Relaxed structures: VPt3

In VPt3, one Pt atom in 24 was replaced by Ni or Ag. All runs used one cell of 32 atoms, in which the atoms and the lattice relaxed.

Ni substituting for Pt in VPt3 (Pm-3m), 1 in 24, spin-polarized, relaxed in r2SCAN (doubtful):
{"group": "P4/mmm", "cell": {"a": 7.784, "c": 7.755}, "sites": [["Ni", "1a", 0, 0, 0], ["Pt", "1b", 0, 0, 0.5], ["Pt", "1c", 0.5, 0.5, 0], ["Pt", "1d", 0.5, 0.5, 0.5], ["Pt", "2e", 0, 0.5, 0.5], ["Pt", "2f", 0, 0.5, 0], ["Pt", "8s", 0, 0.2469, 0.2437], ["Pt", "8t", 0.2492, 0.5, 0.2506], ["V", "4j", 0.249, 0.249, 0], ["V", "4k", 0.2493, 0.2493, 0.5]]}

Ni substituting for Pt in VPt3 (Pm-3m), 1 in 24, spin-polarized, relaxed in PBEsol:
{"group": "P4/mmm", "cell": {"a": 7.722, "c": 7.703}, "sites": [["Ni", "1a", 0, 0, 0], ["Pt", "1b", 0, 0, 0.5], ["Pt", "1c", 0.5, 0.5, 0], ["Pt", "1d", 0.5, 0.5, 0.5], ["Pt", "2e", 0, 0.5, 0.5], ["Pt", "2f", 0, 0.5, 0], ["Pt", "8s", 0, 0.2469, 0.2443], ["Pt", "8t", 0.2492, 0.5, 0.2503], ["V", "4j", 0.2475, 0.2475, 0], ["V", "4k", 0.2499, 0.2499, 0.5]]}

Ag substituting for Pt in VPt3 (Pm-3m), 1 in 24, spin-polarized, relaxed in r2SCAN:
{"group": "P4/mmm", "cell": {"a": 7.812, "c": 7.801}, "sites": [["Ag", "1a", 0, 0, 0], ["Pt", "1b", 0, 0, 0.5], ["Pt", "1c", 0.5, 0.5, 0], ["Pt", "1d", 0.5, 0.5, 0.5], ["Pt", "2e", 0, 0.5, 0.5], ["Pt", "2f", 0, 0.5, 0], ["Pt", "8s", 0, 0.2508, 0.2503], ["Pt", "8t", 0.2497, 0.5, 0.2508], ["V", "4j", 0.2542, 0.2542, 0], ["V", "4k", 0.2492, 0.2492, 0.5]]}

Ag substituting for Pt in VPt3 (Pm-3m), 1 in 24, spin-polarized, relaxed in PBEsol:
{"group": "P4/mmm", "cell": {"a": 7.751, "c": 7.744}, "sites": [["Ag", "1a", 0, 0, 0], ["Pt", "1b", 0, 0, 0.5], ["Pt", "1c", 0.5, 0.5, 0], ["Pt", "1d", 0.5, 0.5, 0.5], ["Pt", "2e", 0, 0.5, 0.5], ["Pt", "2f", 0, 0.5, 0], ["Pt", "8s", 0, 0.2511, 0.2503], ["Pt", "8t", 0.2498, 0.5, 0.2506], ["V", "4j", 0.2539, 0.2539, 0], ["V", "4k", 0.249, 0.249, 0.5]]}

Ag substituting for Pt in VPt3 (Pm-3m), 1 in 24, spin-polarized, relaxed in HSE06:
{"group": "P4/mmm", "cell": {"a": 7.813, "c": 7.816}, "sites": [["Ag", "1a", 0, 0, 0], ["Pt", "1b", 0, 0, 0.5], ["Pt", "1c", 0.5, 0.5, 0], ["Pt", "1d", 0.5, 0.5, 0.5], ["Pt", "2e", 0, 0.5, 0.5], ["Pt", "2f", 0, 0.5, 0], ["Pt", "8s", 0, 0.2504, 0.2508], ["Pt", "8t", 0.2496, 0.5, 0.2503], ["V", "4j", 0.2536, 0.2536, 0], ["V", "4k", 0.2496, 0.2496, 0.5]]}
